Relaxed structures: CuNi3I8

Sheets with different numbers of (100) layers were taken from layered CuNi3I8, stacked as in the bulk. Indices refer to the conventional cell of the ordered crystal (C2/m). On the hexagonal axes of the simpler crystal in which Ni and Cu aren't told apart, (100) is of the type {0001}. Each sheet stands free in vacuum, and its atoms and in-plane lattice relaxed.

A sheet of CuNi3I8 (C2/m), 1 layer, spin-polarized, relaxed in PBE+D3(BJ) (VASP):
12
Lattice="13.5992 0 0 0 3.8552 0 0 0 16.2189" pbc="T T F"
I 2.405 1.928 6.425
I 5.725 0 6.556
I 12.394 0 6.633
I 9.082 1.928 6.662
Ni 3.416 0 8.004
Cu 0 1.928 8.109
Ni 6.8 1.928 8.109
Ni 10.183 0 8.215
I 1.205 0 9.586
I 4.518 1.928 9.557
I 7.875 0 9.663
I 11.194 1.928 9.794

A sheet of CuNi3I8 (C2/m), 2 layers, spin-polarized, relaxed in PBE+D3(BJ) (VASP):
24
Lattice="13.5609 0 0 0 3.8633 0 0 0 22.6002" pbc="T T F"
I 2.357 1.932 6.437
I 5.679 0 6.517
I 12.358 0 6.612
I 9.046 1.932 6.613
Ni 3.387 0 8
Cu 0.001 1.932 8.098
Ni 6.762 1.932 8.06
Ni 10.134 0 8.162
I 4.499 1.932 9.517
I 1.183 0 9.608
I 7.843 0 9.599
I 11.152 1.932 9.733
I 3.388 0 12.867
I 6.697 1.932 13.001
I 13.357 1.932 12.992
I 10.041 0 13.083
Ni 4.406 1.932 14.438
Cu 0.978 0 14.502
Ni 7.778 0 14.541
Ni 11.153 1.932 14.6
I 5.494 0 15.988
I 2.182 1.932 15.988
I 8.861 1.932 16.083
I 12.183 0 16.163
